Relaxed structures: Fe3Co4Ge

Hydrostatic pressure was applied to Fe3Co4Ge. The atoms and the lattice relaxed at each pressure.

Fe3Co4Ge (P4/mmm), spin-polarized, relaxed in r2SCAN+rVV10:
{"group": "P4/mmm", "cell": {"a": 4.014, "c": 5.686}, "sites": [["Co", "4i", 0, 0.5, 0.2458], ["Fe", "1a", 0, 0, 0], ["Fe", "1b", 0, 0, 0.5], ["Fe", "1c", 0.5, 0.5, 0], ["Ge", "1d", 0.5, 0.5, 0.5]]}

Fe3Co4Ge (P4/mmm), spin-polarized, relaxed in HSE06:
{"group": "P4/mmm", "cell": {"a": 4.053, "c": 5.745}, "sites": [["Co", "4i", 0, 0.5, 0.246], ["Fe", "1a", 0, 0, 0], ["Fe", "1b", 0, 0, 0.5], ["Fe", "1c", 0.5, 0.5, 0], ["Ge", "1d", 0.5, 0.5, 0.5]]}

Fe3Co4Ge (P4/mmm), at 2 GPa, spin-polarized, relaxed in r2SCAN:
{"group": "P4/mmm", "cell": {"a": 4.014, "c": 5.686}, "sites": [["Co", "4i", 0, 0.5, 0.2457], ["Fe", "1a", 0, 0, 0], ["Fe", "1b", 0, 0, 0.5], ["Fe", "1c", 0.5, 0.5, 0], ["Ge", "1d", 0.5, 0.5, 0.5]]}

Fe3Co4Ge (P4/mmm), at 2 GPa, spin-polarized, relaxed in PBEsol:
{"group": "P4/mmm", "cell": {"a": 3.958, "c": 5.632}, "sites": [["Co", "4i", 0, 0.5, 0.2486], ["Fe", "1a", 0, 0, 0], ["Fe", "1b", 0, 0, 0.5], ["Fe", "1c", 0.5, 0.5, 0], ["Ge", "1d", 0.5, 0.5, 0.5]]}

Fe3Co4Ge (P4/mmm), at 2 GPa, spin-polarized, relaxed in r2SCAN+rVV10:
{"group": "P4/mmm", "cell": {"a": 4.002, "c": 5.667}, "sites": [["Co", "4i", 0, 0.5, 0.2459], ["Fe", "1a", 0, 0, 0], ["Fe", "1b", 0, 0, 0.5], ["Fe", "1c", 0.5, 0.5, 0], ["Ge", "1d", 0.5, 0.5, 0.5]]}

Fe3Co4Ge (P4/mmm), at 2 GPa, spin-polarized, relaxed in HSE06:
{"group": "P4/mmm", "cell": {"a": 4.039, "c": 5.724}, "sites": [["Co", "4i", 0, 0.5, 0.2459], ["Fe", "1a", 0, 0, 0], ["Fe", "1b", 0, 0, 0.5], ["Fe", "1c", 0.5, 0.5, 0], ["Ge", "1d", 0.5, 0.5, 0.5]]}

Fe3Co4Ge (P4/mmm), at 4 GPa, spin-polarized, relaxed in r2SCAN:
{"group": "P4/mmm", "cell": {"a": 4.001, "c": 5.667}, "sites": [["Co", "4i", 0, 0.5, 0.2458], ["Fe", "1a", 0, 0, 0], ["Fe", "1b", 0, 0, 0.5], ["Fe", "1c", 0.5, 0.5, 0], ["Ge", "1d", 0.5, 0.5, 0.5]]}

Fe3Co4Ge (P4/mmm), at 4 GPa, spin-polarized, relaxed in PBEsol:
{"group": "P4/mmm", "cell": {"a": 3.946, "c": 5.616}, "sites": [["Co", "4i", 0, 0.5, 0.2488], ["Fe", "1a", 0, 0, 0], ["Fe", "1b", 0, 0, 0.5], ["Fe", "1c", 0.5, 0.5, 0], ["Ge", "1d", 0.5, 0.5, 0.5]]}

Fe3Co4Ge (P4/mmm), at 4 GPa, spin-polarized, relaxed in r2SCAN+rVV10:
{"group": "P4/mmm", "cell": {"a": 3.99, "c": 5.649}, "sites": [["Co", "4i", 0, 0.5, 0.246], ["Fe", "1a", 0, 0, 0], ["Fe", "1b", 0, 0, 0.5], ["Fe", "1c", 0.5, 0.5, 0], ["Ge", "1d", 0.5, 0.5, 0.5]]}

Fe3Co4Ge (P4/mmm), at 4 GPa, spin-polarized, relaxed in HSE06:
{"group": "P4/mmm", "cell": {"a": 4.026, "c": 5.704}, "sites": [["Co", "4i", 0, 0.5, 0.246], ["Fe", "1a", 0, 0, 0], ["Fe", "1b", 0, 0, 0.5], ["Fe", "1c", 0.5, 0.5, 0], ["Ge", "1d", 0.5, 0.5, 0.5]]}

Fe3Co4Ge (P4/mmm), at 8 GPa, spin-polarized, relaxed in r2SCAN:
{"group": "P4/mmm", "cell": {"a": 3.978, "c": 5.632}, "sites": [["Co", "4i", 0, 0.5, 0.246], ["Fe", "1a", 0, 0, 0], ["Fe", "1b", 0, 0, 0.5], ["Fe", "1c", 0.5, 0.5, 0], ["Ge", "1d", 0.5, 0.5, 0.5]]}

Fe3Co4Ge (P4/mmm), at 8 GPa, spin-polarized, relaxed in PBEsol:
{"group": "P4/mmm", "cell": {"a": 3.923, "c": 5.588}, "sites": [["Co", "4i", 0, 0.5, 0.2491], ["Fe", "1a", 0, 0, 0], ["Fe", "1b", 0, 0, 0.5], ["Fe", "1c", 0.5, 0.5, 0], ["Ge", "1d", 0.5, 0.5, 0.5]]}

Fe3Co4Ge (P4/mmm), at 8 GPa, spin-polarized, relaxed in r2SCAN+rVV10:
{"group": "P4/mmm", "cell": {"a": 3.967, "c": 5.614}, "sites": [["Co", "4i", 0, 0.5, 0.2462], ["Fe", "1a", 0, 0, 0], ["Fe", "1b", 0, 0, 0.5], ["Fe", "1c", 0.5, 0.5, 0], ["Ge", "1d", 0.5, 0.5, 0.5]]}

Fe3Co4Ge (P4/mmm), at 8 GPa, spin-polarized, relaxed in HSE06:
{"group": "P4/mmm", "cell": {"a": 4.001, "c": 5.667}, "sites": [["Co", "4i", 0, 0.5, 0.2462], ["Fe", "1a", 0, 0, 0], ["Fe", "1b", 0, 0, 0.5], ["Fe", "1c", 0.5, 0.5, 0], ["Ge", "1d", 0.5, 0.5, 0.5]]}
